Crystal record: CsK3H4S2Se2 (P1)

CsK3H4S2Se2 was built from Cs2H2SSe (P1) by rearranging the S and Se atoms into a pattern of space group P-1, then replacing 75% of the Cs by K in an ordered pattern.

How was it computed?
r2SCAN: meta-GGA DFT (VASP), gave the structure
HSE06: hybrid DFT (VASP), at the r2SCAN geometry

Computing times, on virtual CPUs of a shared AMD EPYC server
Method | k-points | One run
r2SCAN (VASP) | 4×4×4 | 3.9 min on 6 CPUs
MS-B86bl (VASP) | 4×4×4 | 2.9 min on 6 CPUs
HSE06 (VASP) | 2×2×2 | 90 s on 8 CPUs
PBE0 (VASP) | 2×2×2 | 79 s on 8 CPUs
One run is the wall time to compute the 12-atom cell from scratch, at fixed geometry with those k-points, plus any analysis of its bands, orbitals and charges, which differs between methods.

The formation energy's elemental references include the S8 molecule. Optical values are for the mean permittivity over polarisations, from direct transitions, broadened by 0.1 eV or more, and lack excitons, local fields and phonons. They have a k-mesh of their own (6×6×6), which can leave them a few per cent off. For HSE06 they come from the transitions of r2SCAN, all moved by the difference between the direct gaps, which can jump by a few tenths of an eV where that gap changes its k-point or its bands. The onset of absorption is not the band gap. In tests on known crystals, it was typically 23% too low in PBEsol and 8% too low in r2SCAN, but 9% too high with the hybrid HSE06.

Where are the atoms?
The crystal is triclinic (P1). Its primitive cell in extended XYZ format, in Å:
12
Lattice="-4.5719 5.2676 -0.0675 4.5276 5.2096 -0.0283 3.2234 -0.0842 -6.741" pbc="T T T"
H -1.918 5.226 -2.412
H 2.569 5.112 -2.589
H -1.413 2.61 -1.111
H -1.407 7.789 -0.991
S 2.066 7.809 -0.3
S 3.679 5.117 -3.346
Se 5.343 2.447 -6.63
Se -0.799 5.149 -3.362
K 4.435 5.128 -0.086
K 3.145 5.128 -6.68
K 1.354 7.809 -3.433
Cs 1.4 2.472 -3.615

What does the calculation predict?
Property | Method and value
Band gap (eV) | r2SCAN gives 3.37, HSE06 gives 3.90
Formation energy (eV/atom) | r2SCAN gives −0.858
Volume per atom (Å³) | r2SCAN gives 26.83
Onset of strong absorption (10 per μm), in eV | r2SCAN gives 4.41, HSE06 gives 4.90

In r2SCAN the gap is direct in this ordered cell; the valence edge is mainly Se p; the conduction edge is mainly Se s, S s and K s. MS-B86bl in the program VASP disagrees on the volume per atom, giving 30.35 Å³. The machine-learned potential PET-OMAD-S+D3(BJ) has no result, as it relaxes the crystal to another structure.

What is known of its stability?
Its r2SCAN energy of mixing from Cs2H2SSe and K2H2SSe in the P-1 structure is +16 meV/atom.